Relaxed structures: Mo4STe7

In a sheet of Mo4STe7, every Mo atom was replaced by Sn or W. Each began in the structure of Mo4STe7, and the atoms and the in-plane lattice relaxed within its symmetry.

A sheet of Mo4STe7, relaxed in PBE (GPAW):
12
Lattice="3.422 0 0 0 6.2603 0 0 0 23.4496" pbc="T T F"
Te 0 3.129 5.925
Te 1.711 0.012 6.344
Mo 1.711 2.366 7.886
Mo 0 4.824 8.023
S 0 0.953 8.999
Te 1.711 4.084 10.007
Te 1.711 0.982 13.352
Te 0 4.069 13.945
Mo 0 1.634 15.338
Mo 1.711 5.626 15.537
Te 1.711 3.191 16.939
Te 0 0.015 17.519

A sheet of Sn4STe7, relaxed in PBE (GPAW):
12
Lattice="4.111 0 0 0 7.1426 0 0 0 23.6647" pbc="T T F"
Te 2.056 0.637 6.944
Te 0 4.207 7.012
Sn 2.056 2.938 8.74
Sn 0 6.653 8.723
S 0 1.758 10.106
Te 2.056 5.367 10.566
Te 2.056 0.557 13.041
Te 0 3.976 12.988
Sn 2.056 5.273 14.779
Sn 0 1.675 14.934
Te 2.056 2.95 16.643
Te 0 6.391 16.594

A sheet of W4STe7, relaxed in PBE (GPAW):
12
Lattice="3.4546 0 0 0 6.2045 0 0 0 23.5331" pbc="T T F"
Te 0 3.09 5.815
Te 1.727 0.021 6.28
W 1.727 2.4 7.799
W 0 4.764 7.949
S 0 0.989 8.951
Te 1.727 4.111 9.954
Te 1.727 0.96 13.479
Te 0 4.019 14.096
W 0 1.579 15.483
W 1.727 5.568 15.697
Te 1.727 3.128 17.089
Te 0 6.186 17.699

A sheet of Sn4STe7, held on the lattice of Mo4STe7, relaxed in PBE (GPAW):
12
Lattice="3.4217 0 0 0 6.2603 0 0 0 23.4496" pbc="T T F"
Te 0 1.59 3.774
Te 1.711 5.005 5.74
Sn 1.711 2.089 6.135
S 0 1.765 8.058
Sn 0 5.453 8.453
Te 1.711 6.085 11.238
Te 1.711 2.503 12.015
Te 0 5.033 14.729
Sn 0 1.95 14.839
Sn 1.711 5.047 17.436
Te 1.711 1.881 17.558
Te 0 5.005 19.838
